Tetragonal RuFe4B2P from first principles

The starting structure is that of Fe4CoB2P (I4/mcm), with Co replaced by Ru.

VASP relaxed the atoms and the lattice in PBE, with PBE PAW potentials (B, P, Fe_pv, Ru_pv), a 520 eV cutoff, Gaussian smearing of 0.1 eV and 7×7×7 k-points along the computed cell's own vectors. The spins are collinear and spin–orbit coupling is left out, so no moment has an orbital part. An atom's moment is the part within a sphere round it, so the atoms' moments needn't add up to the cell's. In a test, such moments on V to Ni lay typically 0.2 to 0.4 μB from measured ordered moments. In a test, a search of spin orders like the one below ended with antiparallel spins for three in four known antiferromagnets, and with parallel ones for seven in eight ferromagnets.

Computing times, on virtual CPUs of a shared Intel Xeon server
Method | k-points | Work | Runs | Total CPU time
PBE (VASP) | 7×7×7 | 1 cell of 16 atoms, relaxed | 5 | 3.7 h
A total includes any relaxation, mostly from another method's geometry, and further runs for band edges, spin states, other properties or references, whose cells and meshes can differ.

The PBE formation energy is against the pure elements, each relaxed by the same method, and has no fitted corrections. In a test on known compounds, such values lay typically 0.05 eV per atom from measured enthalpies, and over 0.18 in one case of ten. It doesn't show whether the crystal is stable against other compounds.

Property | Method and value
Net spin moment of the 16-atom cell | PBE gives 14.57 μB
Formation energy | PBE gives −0.274 eV/atom
Volume | PBE gives 10.03 Å³ per atom

In PBE the state given has parallel spins, and no gap or one of under 0.1 eV. Its spins started with sizes of 3 μB on Fe. The crystal was first relaxed from a start with parallel spins, and two other patterns of signs were then tried at that geometry. The first state is the one given. The nearest other had antiparallel spins that don't cancel, with a net moment of 10.63 μB for this cell, and lay 30 meV per atom of Fe above it. An order that wasn't tried may lie lower. The relaxation kept the symmetry of the atoms and their starting spins. Any distortions of under 0.02 Å were then averaged out.

The crystal is tetragonal, I4/mcm (No. 140), with a = 5.551 Å, c = 10.419 Å. These and the sites are of the conventional cell, and the computed one has 16 atoms.

Element | Site | Position | Spin moment in PBE (μB)
B | 8h | 0.1172, 0.3828, 0 | −0.08
P | 4a | 0, 0, 1/4 | −0.04
Fe | 16l | 0.3377, 0.1623, 0.1451 | 1.81
Ru | 4c | 0, 0, 0 | 0.40